Relaxed structures: Sc3Ni2Ga

Films of Sc3Ni2Ga were cut with (110) or (101) faces. Each has the bulk's composition, and bare surfaces. Indices refer to the conventional cell of the ordered crystal (P4/mmm). The in-plane lattice was held at the bulk's, and all atoms relaxed.

Sc3Ni2Ga (P4/mmm), relaxed in PBEsol:
{"group": "P4/mmm", "cell": {"a": 3.154, "c": 9.784}, "sites": [["Ga", "1d", 0.5, 0.5, 0.5], ["Ni", "2h", 0.5, 0.5, 0.1624], ["Sc", "1a", 0, 0, 0], ["Sc", "2g", 0, 0, 0.316]]}

Sc3Ni2Ga (P4/mmm), relaxed in r2SCAN+rVV10:
{"group": "P4/mmm", "cell": {"a": 3.171, "c": 9.82}, "sites": [["Ga", "1d", 0.5, 0.5, 0.5], ["Ni", "2h", 0.5, 0.5, 0.1626], ["Sc", "1a", 0, 0, 0], ["Sc", "2g", 0, 0, 0.3162]]}

The (110) surface of Sc3Ni2Ga (P4/mmm), 11.2 Å film, relaxed in r2SCAN:
30
Lattice="9.8559 0 0 0 4.4982 0 0 0 21.9208" pbc="T T F"
Ga 4.928 0 6.387
Sc 3.129 2.249 6.373
Sc 6.727 2.249 6.373
Sc 0 2.249 6.531
Ni 1.586 0 6.787
Ni 8.27 0 6.787
Ni 1.694 2.249 8.623
Ga 4.928 2.249 8.64
Ni 8.161 2.249 8.623
Sc 3.134 0 8.718
Sc 6.722 0 8.718
Sc 0 0 8.779
Ni 1.64 0 10.96
Ga 4.928 0 10.96
Ni 8.216 0 10.96
Sc 0 2.249 10.96
Sc 3.148 2.249 10.96
Sc 6.708 2.249 10.96
Sc 0 0 13.141
Sc 3.134 0 13.203
Sc 6.722 0 13.203
Ni 1.694 2.249 13.298
Ga 4.928 2.249 13.281
Ni 8.161 2.249 13.298
Ni 1.586 0 15.134
Ni 8.27 0 15.134
Sc 0 2.249 15.389
Ga 4.928 0 15.534
Sc 3.129 2.249 15.547
Sc 6.727 2.249 15.547

The (110) surface of Sc3Ni2Ga (P4/mmm), 11.2 Å film, relaxed in PBEsol:
30
Lattice="9.7837 0 0 0 4.4602 0 0 0 21.9208" pbc="T T F"
Sc 3.099 2.23 6.411
Sc 6.685 2.23 6.411
Ga 4.892 0 6.454
Sc 0 2.23 6.548
Ni 1.574 0 6.812
Ni 8.21 0 6.812
Ni 1.67 2.23 8.623
Ni 8.114 2.23 8.623
Sc 3.104 0 8.741
Sc 6.679 0 8.741
Ga 4.892 2.23 8.659
Sc 0 0 8.791
Ni 1.616 0 10.96
Ga 4.892 0 10.96
Ni 8.168 0 10.96
Sc 0 2.23 10.96
Sc 3.116 2.23 10.96
Sc 6.668 2.23 10.96
Sc 0 0 13.13
Sc 3.104 0 13.18
Sc 6.679 0 13.18
Ni 1.67 2.23 13.298
Ga 4.892 2.23 13.262
Ni 8.114 2.23 13.298
Ni 1.574 0 15.109
Ni 8.21 0 15.109
Sc 0 2.23 15.372
Ga 4.892 0 15.467
Sc 3.099 2.23 15.51
Sc 6.685 2.23 15.51

The (110) surface of Sc3Ni2Ga (P4/mmm), 11.2 Å film, relaxed in r2SCAN+rVV10:
30
Lattice="9.8193 0 0 0 4.4841 0 0 0 21.9208" pbc="T T F"
Ga 4.91 0 6.404
Sc 3.115 2.242 6.377
Sc 6.704 2.242 6.377
Sc 0 2.242 6.532
Ni 1.578 0 6.796
Ni 8.241 0 6.796
Ni 1.683 2.242 8.633
Ga 4.91 2.242 8.642
Ni 8.136 2.242 8.633
Sc 3.123 0 8.724
Sc 6.696 0 8.724
Sc 0 0 8.787
Ni 1.635 0 10.96
Ga 4.91 0 10.96
Ni 8.185 0 10.96
Sc 0 2.242 10.96
Sc 3.139 2.242 10.96
Sc 6.681 2.242 10.96
Sc 0 0 13.134
Sc 3.123 0 13.197
Sc 6.696 0 13.197
Ni 1.683 2.242 13.288
Ga 4.91 2.242 13.278
Ni 8.136 2.242 13.288
Ni 1.578 0 15.125
Ni 8.241 0 15.125
Sc 0 2.242 15.389
Ga 4.91 0 15.517
Sc 3.115 2.242 15.544
Sc 6.704 2.242 15.544

The (101) surface of Sc3Ni2Ga (P4/mmm), 12.0 Å film, relaxed in r2SCAN:
24
Lattice="10.3564 0 0 0 3.1807 0 0 0 24.0326" pbc="T T F"
Sc 6.113 0 6.571
Ni 1.154 1.59 6.881
Ga 3.781 1.59 6.892
Sc 9.341 0 7.436
Ni 7.308 1.59 8.381
Sc 2.002 0 8.539
Ni 10.16 1.59 9.305
Sc 5.264 0 9.408
Sc 8.261 0 10.491
Ga 3.245 1.59 10.751
Ni 6.141 1.59 11.238
Sc 0.845 0 11.362
Sc 4.636 0 12.671
Ni 9.697 1.59 12.795
Ga 2.236 1.59 13.281
Sc 7.577 0 13.542
Sc 0.217 0 14.625
Ni 5.678 1.59 14.728
Sc 3.479 0 15.493
Ni 8.53 1.59 15.652
Sc 6.497 0 16.597
Ga 1.7 1.59 17.14
Ni 4.328 1.59 17.152
Sc 9.725 0 17.462

The (101) surface of Sc3Ni2Ga (P4/mmm), 12.0 Å film, relaxed in PBEsol:
24
Lattice="10.2795 0 0 0 3.1539 0 0 0 24.0326" pbc="T T F"
Sc 6.099 0 6.615
Ni 1.149 1.577 6.919
Ga 3.77 1.577 6.952
Sc 9.282 0 7.468
Ni 7.262 1.577 8.421
Sc 1.991 0 8.577
Ni 10.09 1.577 9.333
Sc 5.234 0 9.426
Sc 8.21 0 10.507
Ga 3.221 1.577 10.755
Ni 6.114 1.577 11.252
Sc 0.844 0 11.371
Sc 4.597 0 12.662
Ni 9.606 1.577 12.78
Ga 2.219 1.577 13.278
Sc 7.51 0 13.525
Sc 0.206 0 14.606
Ni 5.63 1.577 14.7
Sc 3.45 0 15.456
Ni 8.459 1.577 15.612
Sc 6.438 0 16.564
Ga 1.671 1.577 17.081
Ni 4.292 1.577 17.113
Sc 9.622 0 17.418

The (101) surface of Sc3Ni2Ga (P4/mmm), 12.0 Å film, relaxed in r2SCAN+rVV10:
24
Lattice="10.3186 0 0 0 3.1708 0 0 0 24.0326" pbc="T T F"
Sc 6.096 0 6.58
Ni 1.146 1.585 6.893
Ga 3.768 1.585 6.915
Sc 9.305 0 7.446
Ni 7.282 1.585 8.4
Sc 1.994 0 8.555
Ni 10.123 1.585 9.317
Sc 5.243 0 9.41
Sc 8.232 0 10.5
Ga 3.235 1.585 10.755
Ni 6.121 1.585 11.243
Sc 0.844 0 11.363
Sc 4.618 0 12.67
Ni 9.659 1.585 12.789
Ga 2.226 1.585 13.278
Sc 7.548 0 13.533
Sc 0.218 0 14.623
Ni 5.657 1.585 14.716
Sc 3.467 0 15.477
Ni 8.498 1.585 15.632
Sc 6.475 0 16.587
Ga 1.693 1.585 17.118
Ni 4.315 1.585 17.139
Sc 9.684 0 17.453
